Relaxed structures: TiTa2V3C3

In TiTa2V3C3, every Ti atom was replaced by Mo, Hf or W. Each began in the structure of TiTa2V3C3, and the atoms and the lattice relaxed within its symmetry.

TiTa2V3C3 (P3m1), relaxed in optPBE-vdW (VASP):
{"group": "P3m1", "cell": {"a": 3.012, "c": 14.219}, "sites": [["C", "1a", 0, 0, 0.3259], ["C", "1a", 0, 0, 0.6619], ["C", "1a", 0, 0, 0.9976], ["Ta", "1b", "1/3", "2/3", 0.4193], ["Ta", "1b", "1/3", "2/3", 0.7552], ["Ti", "1b", "1/3", "2/3", 0.0855], ["V", "1c", "2/3", "1/3", 0.2492], ["V", "1c", "2/3", "1/3", 0.5849], ["V", "1c", "2/3", "1/3", 0.9204]]}

TiTa2V3C3 (P3m1), relaxed in LDA (Quantum ESPRESSO):
{"group": "P3m1", "cell": {"a": 2.953, "c": 13.953}, "sites": [["C", "1a", 0, 0, 0.3255], ["C", "1a", 0, 0, 0.6617], ["C", "1a", 0, 0, 0.9979], ["Ta", "1b", "1/3", "2/3", 0.419], ["Ta", "1b", "1/3", "2/3", 0.7552], ["Ti", "1b", "1/3", "2/3", 0.0856], ["V", "1c", "2/3", "1/3", 0.2492], ["V", "1c", "2/3", "1/3", 0.5851], ["V", "1c", "2/3", "1/3", 0.9209]]}

TiTa2V3C3 (P3m1), relaxed in r2SCAN+SOC (our DFT code):
{"group": "P3m1", "cell": {"a": 2.992, "c": 14.155}, "sites": [["C", "1a", 0, 0, 0.3262], ["C", "1a", 0, 0, 0.6619], ["C", "1a", 0, 0, 0.9972], ["Ta", "1b", "1/3", "2/3", 0.4193], ["Ta", "1b", "1/3", "2/3", 0.7549], ["Ti", "1b", "1/3", "2/3", 0.0851], ["V", "1c", "2/3", "1/3", 0.2499], ["V", "1c", "2/3", "1/3", 0.5852], ["V", "1c", "2/3", "1/3", 0.9202]]}

MoTa2V3C3 (P3m1), relaxed in PBEsol (our DFT code):
{"group": "P3m1", "cell": {"a": 2.982, "c": 13.927}, "sites": [["C", "1a", 0, 0, 0.3242], ["C", "1a", 0, 0, 0.6622], ["C", "1a", 0, 0, 0.9991], ["Mo", "1b", "1/3", "2/3", 0.0857], ["Ta", "1b", "1/3", "2/3", 0.4174], ["Ta", "1b", "1/3", "2/3", 0.7556], ["V", "1c", "2/3", "1/3", 0.2473], ["V", "1c", "2/3", "1/3", 0.5853], ["V", "1c", "2/3", "1/3", 0.9233]]}

MoTa2V3C3 (P3m1), relaxed in optPBE-vdW (VASP):
{"group": "P3m1", "cell": {"a": 3.02, "c": 14.072}, "sites": [["C", "1a", 0, 0, 0.3242], ["C", "1a", 0, 0, 0.6623], ["C", "1a", 0, 0, 0.999], ["Mo", "1b", "1/3", "2/3", 0.0862], ["Ta", "1b", "1/3", "2/3", 0.4178], ["Ta", "1b", "1/3", "2/3", 0.756], ["V", "1c", "2/3", "1/3", 0.2469], ["V", "1c", "2/3", "1/3", 0.5849], ["V", "1c", "2/3", "1/3", 0.9228]]}

MoTa2V3C3 (P3m1), relaxed in r2SCAN+SOC (our DFT code):
{"group": "P3m1", "cell": {"a": 2.998, "c": 13.998}, "sites": [["C", "1a", 0, 0, 0.3244], ["C", "1a", 0, 0, 0.6623], ["C", "1a", 0, 0, 0.9988], ["Mo", "1b", "1/3", "2/3", 0.086], ["Ta", "1b", "1/3", "2/3", 0.4176], ["Ta", "1b", "1/3", "2/3", 0.7557], ["V", "1c", "2/3", "1/3", 0.2472], ["V", "1c", "2/3", "1/3", 0.5851], ["V", "1c", "2/3", "1/3", 0.9228]]}

MoTa2V3C3 (P3m1), relaxed in HSE06 (our DFT code):
{"group": "P3m1", "cell": {"a": 2.981, "c": 13.937}, "sites": [["C", "1a", 0, 0, 0.323], ["C", "1a", 0, 0, 0.6616], ["C", "1a", 0, 0, 0.999], ["Mo", "1b", "1/3", "2/3", 0.086], ["Ta", "1b", "1/3", "2/3", 0.4174], ["Ta", "1b", "1/3", "2/3", 0.7562], ["V", "1c", "2/3", "1/3", 0.2471], ["V", "1c", "2/3", "1/3", 0.5856], ["V", "1c", "2/3", "1/3", 0.9241]]}

HfTa2V3C3 (P3m1), relaxed in PBEsol (our DFT code):
{"group": "P3m1", "cell": {"a": 3.014, "c": 14.268}, "sites": [["C", "1a", 0, 0, 0.3322], ["C", "1a", 0, 0, 0.6609], ["C", "1a", 0, 0, 0.9883], ["Hf", "1b", "1/3", "2/3", 0.087], ["Ta", "1b", "1/3", "2/3", 0.4224], ["Ta", "1b", "1/3", "2/3", 0.7511], ["V", "1c", "2/3", "1/3", 0.2575], ["V", "1c", "2/3", "1/3", 0.5859], ["V", "1c", "2/3", "1/3", 0.9146]]}

HfTa2V3C3 (P3m1), relaxed in optPBE-vdW (VASP):
{"group": "P3m1", "cell": {"a": 3.052, "c": 14.413}, "sites": [["C", "1a", 0, 0, 0.3322], ["C", "1a", 0, 0, 0.661], ["C", "1a", 0, 0, 0.9883], ["Hf", "1b", "1/3", "2/3", 0.0874], ["Ta", "1b", "1/3", "2/3", 0.4227], ["Ta", "1b", "1/3", "2/3", 0.7516], ["V", "1c", "2/3", "1/3", 0.257], ["V", "1c", "2/3", "1/3", 0.5855], ["V", "1c", "2/3", "1/3", 0.9143]]}

HfTa2V3C3 (P3m1), relaxed in r2SCAN+SOC (our DFT code):
{"group": "P3m1", "cell": {"a": 3.031, "c": 14.34}, "sites": [["C", "1a", 0, 0, 0.3323], ["C", "1a", 0, 0, 0.6611], ["C", "1a", 0, 0, 0.9883], ["Hf", "1b", "1/3", "2/3", 0.0872], ["Ta", "1b", "1/3", "2/3", 0.4225], ["Ta", "1b", "1/3", "2/3", 0.7514], ["V", "1c", "2/3", "1/3", 0.2571], ["V", "1c", "2/3", "1/3", 0.5857], ["V", "1c", "2/3", "1/3", 0.9144]]}

HfTa2V3C3 (P3m1), relaxed in HSE06 (our DFT code):
{"group": "P3m1", "cell": {"a": 3.018, "c": 14.305}, "sites": [["C", "1a", 0, 0, 0.3314], ["C", "1a", 0, 0, 0.6603], ["C", "1a", 0, 0, 0.9873], ["Hf", "1b", "1/3", "2/3", 0.0879], ["Ta", "1b", "1/3", "2/3", 0.4228], ["Ta", "1b", "1/3", "2/3", 0.7517], ["V", "1c", "2/3", "1/3", 0.2577], ["V", "1c", "2/3", "1/3", 0.5863], ["V", "1c", "2/3", "1/3", 0.9145]]}

WTa2V3C3 (P3m1), relaxed in PBEsol (our DFT code):
{"group": "P3m1", "cell": {"a": 2.983, "c": 13.931}, "sites": [["C", "1a", 0, 0, 0.3244], ["C", "1a", 0, 0, 0.662], ["C", "1a", 0, 0, 0.9989], ["Ta", "1b", "1/3", "2/3", 0.4174], ["Ta", "1b", "1/3", "2/3", 0.7553], ["V", "1c", "2/3", "1/3", 0.2474], ["V", "1c", "2/3", "1/3", 0.5852], ["V", "1c", "2/3", "1/3", 0.9229], ["W", "1b", "1/3", "2/3", 0.0865]]}

WTa2V3C3 (P3m1), relaxed in optPBE-vdW (VASP):
{"group": "P3m1", "cell": {"a": 3.019, "c": 14.076}, "sites": [["C", "1a", 0, 0, 0.3244], ["C", "1a", 0, 0, 0.6621], ["C", "1a", 0, 0, 0.9989], ["Ta", "1b", "1/3", "2/3", 0.4178], ["Ta", "1b", "1/3", "2/3", 0.7557], ["V", "1c", "2/3", "1/3", 0.247], ["V", "1c", "2/3", "1/3", 0.5847], ["V", "1c", "2/3", "1/3", 0.9224], ["W", "1b", "1/3", "2/3", 0.087]]}

WTa2V3C3 (P3m1), relaxed in LDA (Quantum ESPRESSO):
{"group": "P3m1", "cell": {"a": 2.963, "c": 13.829}, "sites": [["C", "1a", 0, 0, 0.3243], ["C", "1a", 0, 0, 0.6618], ["C", "1a", 0, 0, 0.9985], ["Ta", "1b", "1/3", "2/3", 0.4178], ["Ta", "1b", "1/3", "2/3", 0.7556], ["V", "1c", "2/3", "1/3", 0.2474], ["V", "1c", "2/3", "1/3", 0.5851], ["V", "1c", "2/3", "1/3", 0.9227], ["W", "1b", "1/3", "2/3", 0.0868]]}

WTa2V3C3 (P3m1), relaxed in r2SCAN+SOC (our DFT code):
{"group": "P3m1", "cell": {"a": 2.996, "c": 13.996}, "sites": [["C", "1a", 0, 0, 0.3244], ["C", "1a", 0, 0, 0.6621], ["C", "1a", 0, 0, 0.999], ["Ta", "1b", "1/3", "2/3", 0.4175], ["Ta", "1b", "1/3", "2/3", 0.7556], ["V", "1c", "2/3", "1/3", 0.2471], ["V", "1c", "2/3", "1/3", 0.5849], ["V", "1c", "2/3", "1/3", 0.9227], ["W", "1b", "1/3", "2/3", 0.0867]]}

WTa2V3C3 (P3m1), relaxed in HSE06 (our DFT code):
{"group": "P3m1", "cell": {"a": 2.982, "c": 13.94}, "sites": [["C", "1a", 0, 0, 0.3233], ["C", "1a", 0, 0, 0.6614], ["C", "1a", 0, 0, 0.9987], ["Ta", "1b", "1/3", "2/3", 0.4174], ["Ta", "1b", "1/3", "2/3", 0.7559], ["V", "1c", "2/3", "1/3", 0.2473], ["V", "1c", "2/3", "1/3", 0.5855], ["V", "1c", "2/3", "1/3", 0.9237], ["W", "1b", "1/3", "2/3", 0.0868]]}
